Crystal record: Fe6Ga4Si5Ge3 (Amm2)

Fe6Ga4Si5Ge3 was built from Fe3Al2Si4 (Cmcm) by replacing Al by Ga, then replacing 37.5% of the Si by Ge in an ordered pattern.

The geometry is from r2SCAN (our DFT code, 500 eV cutoff) under symmetry constraints. Single-point runs followed with the hybrid HSE06 (our DFT code). Values from PBEsol (our DFT code) follow a separate relaxation.

Computing times, on virtual CPUs of a shared AMD EPYC server
Method | k-points | One run
r2SCAN (our DFT code) | 9×9×3 | 3.9 min on 1 CPU
r2SCAN (VASP) | 9×9×3 | not given
PBEsol (our DFT code) | 9×9×3 | 2.5 min on 1 CPU
HSE06 (our DFT code) | 9×9×3 | 83 s on 16 CPUs
One run is the wall time to compute the 18-atom cell from scratch, at fixed geometry with those k-points, plus any analysis of its bands, orbitals and charges, which differs between methods.

The properties listed below are for a state with no moment on Fe. HSE06 tends to make a metal's bands too wide and its moments too large, so a GGA is often nearer to measurement. The density of states is a broadened average over interpolated bands, and can be 20% or more from the value at the Fermi level itself.

The crystal is orthorhombic (Amm2). Its primitive cell in extended XYZ format, in Å:
18
Lattice="1.8164 -6.1538 0 1.8164 6.1538 0 0 0 10.2454" pbc="T T T"
Ga 1.816 -0.68 6.233
Ga 1.816 0.663 4.043
Ga 1.816 0.663 1.08
Ga 1.816 -0.68 9.136
Si 1.816 3.194 2.561
Si 1.816 -3.196 7.684
Si 1.816 -5.577 7.684
Si 1.816 3.942 10.068
Si 1.816 3.942 5.301
Ge 1.816 5.589 2.561
Ge 1.816 -3.951 0.146
Ge 1.816 -3.951 4.976
Fe 1.816 -4.308 2.561
Fe 1.816 4.343 7.684
Fe 1.816 -1.857 1.279
Fe 1.816 1.861 8.907
Fe 1.816 1.861 6.461
Fe 1.816 -1.857 3.844

Property | r2SCAN | HSE06 | PBEsol
Formation energy (eV/atom) | −0.020 | n/a | −0.324
Volume per atom (Å³) | 12.72 | n/a | 12.66
Density of states within 0.4 eV of E_F (states/eV per atom) | 0.35 | 0.15 | 0.39

It has no band gap in r2SCAN, and the states at the Fermi level are mainly Fe d. It has none in HSE06 either.

At 0 K, the machine-learned potential SevenNet-0 finds no imaginary vibration in a supercell of 72 atoms. Its r2SCAN energy of mixing from Fe3Ga2Si4 and Fe3Ga2Ge4 in the Cmcm structure is +27 meV/atom.